Relaxed structures: VCo3Zn2

In VCo3Zn2, every V atom was replaced by Ti, Hf or Ta. Each began in the structure of VCo3Zn2, and the atoms and the lattice relaxed within its symmetry.

VCo3Zn2 (P4/mmm), relaxed in PBEsol:
{"group": "P4/mmm", "cell": {"a": 2.862, "c": 8.286}, "sites": [["Co", "1d", 0.5, 0.5, 0.5], ["Co", "2h", 0.5, 0.5, 0.1564], ["V", "1a", 0, 0, 0], ["Zn", "2g", 0, 0, 0.3347]]}

TiCo3Zn2 (P4/mmm), relaxed in r2SCAN:
{"group": "P4/mmm", "cell": {"a": 2.906, "c": 8.383}, "sites": [["Co", "1d", 0.5, 0.5, 0.5], ["Co", "2h", 0.5, 0.5, 0.1671], ["Ti", "1a", 0, 0, 0], ["Zn", "2g", 0, 0, 0.3385]]}

TiCo3Zn2 (P4/mmm), relaxed in HSEsol:
{"group": "P4/mmm", "cell": {"a": 2.869, "c": 8.376}, "sites": [["Co", "1d", 0.5, 0.5, 0.5], ["Co", "2h", 0.5, 0.5, 0.164], ["Ti", "1a", 0, 0, 0], ["Zn", "2g", 0, 0, 0.338]]}

TiCo3Zn2 (P4/mmm), relaxed in HSE06:
{"group": "P4/mmm", "cell": {"a": 2.897, "c": 8.49}, "sites": [["Co", "1d", 0.5, 0.5, 0.5], ["Co", "2h", 0.5, 0.5, 0.1631], ["Ti", "1a", 0, 0, 0], ["Zn", "2g", 0, 0, 0.3374]]}

HfCo3Zn2 (P4/mmm), spin-polarized, relaxed in r2SCAN (doubtful):
{"group": "P4/mmm", "cell": {"a": 3.067, "c": 8.434}, "sites": [["Co", "1d", 0.5, 0.5, 0.5], ["Co", "2h", 0.5, 0.5, 0.1845], ["Hf", "1a", 0, 0, 0], ["Zn", "2g", 0, 0, 0.3419]]}

TaCo3Zn2 (P4/mmm), spin-polarized, relaxed in r2SCAN (doubtful):
{"group": "P4/mmm", "cell": {"a": 2.992, "c": 8.573}, "sites": [["Co", "1d", 0.5, 0.5, 0.5], ["Co", "2h", 0.5, 0.5, 0.1728], ["Ta", "1a", 0, 0, 0], ["Zn", "2g", 0, 0, 0.3386]]}

HfCo3Zn2 (P4/mmm), held on the lattice of VCo3Zn2, relaxed in PBEsol:
{"group": "P4/mmm", "cell": {"a": 2.862, "c": 8.286}, "sites": [["Co", "1d", 0.5, 0.5, 0.5], ["Co", "2h", 0.5, 0.5, 0.1833], ["Hf", "1a", 0, 0, 0], ["Zn", "2g", 0, 0, 0.3443]]}

HfCo3Zn2 (P4/mmm), held on the lattice of VCo3Zn2, relaxed in r2SCAN:
{"group": "P4/mmm", "cell": {"a": 2.87, "c": 8.32}, "sites": [["Co", "1d", 0.5, 0.5, 0.5], ["Co", "2h", 0.5, 0.5, 0.1833], ["Hf", "1a", 0, 0, 0], ["Zn", "2g", 0, 0, 0.3447]]}

HfCo3Zn2 (P4/mmm), held on the lattice of VCo3Zn2, relaxed in HSEsol:
{"group": "P4/mmm", "cell": {"a": 2.833, "c": 8.291}, "sites": [["Co", "1d", 0.5, 0.5, 0.5], ["Co", "2h", 0.5, 0.5, 0.1808], ["Hf", "1a", 0, 0, 0], ["Zn", "2g", 0, 0, 0.3449]]}

HfCo3Zn2 (P4/mmm), held on the lattice of VCo3Zn2, relaxed in HSE06:
{"group": "P4/mmm", "cell": {"a": 2.861, "c": 8.391}, "sites": [["Co", "1d", 0.5, 0.5, 0.5], ["Co", "2h", 0.5, 0.5, 0.1802], ["Hf", "1a", 0, 0, 0], ["Zn", "2g", 0, 0, 0.3447]]}
